Relaxed structures: SrLaCu2As2

One point defect at a time was put into SrLaCu2As2: Sr-on-La antisite; Xe interstitial. The perfect cell has 24 atoms. Its lattice was held, and the atoms relaxed.

A neutral Sr-on-La antisite in SrLaCu2As2 (P-3m1), 24-atom cell, relaxed in r2SCAN:
{"group": "P-3m1", "cell": {"a": 8.382, "c": 8.637}, "sites": [["As", "2d", "1/3", "2/3", 0.2547], ["As", "6i", 0.1669, 0.3338, 0.7489], ["Cu", "2d", "1/3", "2/3", 0.7307], ["Cu", "6i", 0.1667, 0.3333, 0.2614], ["La", "3f", 0, 0.5, 0.5], ["Sr", "1a", 0, 0, 0], ["Sr", "1b", 0, 0, 0.5], ["Sr", "3e", 0, 0.5, 0]]}

A neutral Sr-on-La antisite in SrLaCu2As2 (P-3m1), 24-atom cell, relaxed in PBEsol:
{"group": "P-3m1", "cell": {"a": 8.315, "c": 8.499}, "sites": [["As", "2d", "1/3", "2/3", 0.256], ["As", "6i", 0.167, 0.3339, 0.7478], ["Cu", "2d", "1/3", "2/3", 0.7321], ["Cu", "6i", 0.1667, 0.3334, 0.2621], ["La", "3f", 0, 0.5, 0.5], ["Sr", "1a", 0, 0, 0], ["Sr", "1b", 0, 0, 0.5], ["Sr", "3e", 0, 0.5, 0]]}

A neutral Xe interstitial in SrLaCu2As2 (P-3m1), 24-atom cell, relaxed in r2SCAN:
25
Lattice="8.3825 0 0 -4.1912 7.2594 0 0 0 8.6369" pbc="T T T"
Sr -0.014 7.251 0.019
Sr 2.457 3.838 0.053
Sr 5.905 3.834 0.054
Sr 4.177 6.827 0.054
As 2.116 1.184 2.286
As 6.242 1.184 2.281
Cu 4.178 2.363 2.332
As 4.179 4.833 2.275
As -0.013 4.87 2.286
Cu -2.065 6.067 2.331
Cu 2.04 6.067 2.332
Cu -0.014 2.412 2.86
La 2.214 3.698 4.283
La 6.142 3.698 4.284
La 4.178 7.1 4.284
La -0.012 7.252 4.364
As -0.014 2.412 5.571
Cu 2.052 1.22 6.249
Cu 6.305 1.22 6.25
Cu -0.013 4.796 6.249
Cu 4.179 4.832 6.319
As 4.178 2.406 6.487
As -2.103 6.045 6.488
As 2.077 6.045 6.487
Xe -0.007 2.416 8.588

A neutral Xe interstitial in SrLaCu2As2 (P-3m1), 24-atom cell, relaxed in PBEsol:
25
Lattice="8.3147 0 0 -4.1573 7.2007 0 0 0 8.4993" pbc="T T T"
Sr 2.431 3.804 0.039
Sr 5.86 3.803 0.039
Sr 4.145 6.774 0.039
Sr -0.013 7.193 0.013
As 4.145 4.793 2.249
As 2.093 1.177 2.261
As 6.196 1.177 2.26
Cu 4.145 2.351 2.29
As -0.013 4.825 2.261
Cu -2.054 6.015 2.29
Cu 2.029 6.015 2.29
Cu -0.013 2.393 2.812
La 2.186 3.663 4.217
La 6.103 3.663 4.217
La 4.145 7.055 4.217
La -0.012 7.194 4.299
As -0.013 2.393 5.507
Cu 2.03 1.214 6.158
Cu 6.259 1.213 6.158
Cu -0.013 4.752 6.158
Cu 4.145 4.793 6.221
As 4.145 2.382 6.361
As -2.082 5.999 6.361
As 2.057 5.999 6.361
Xe -0.011 2.394 8.474
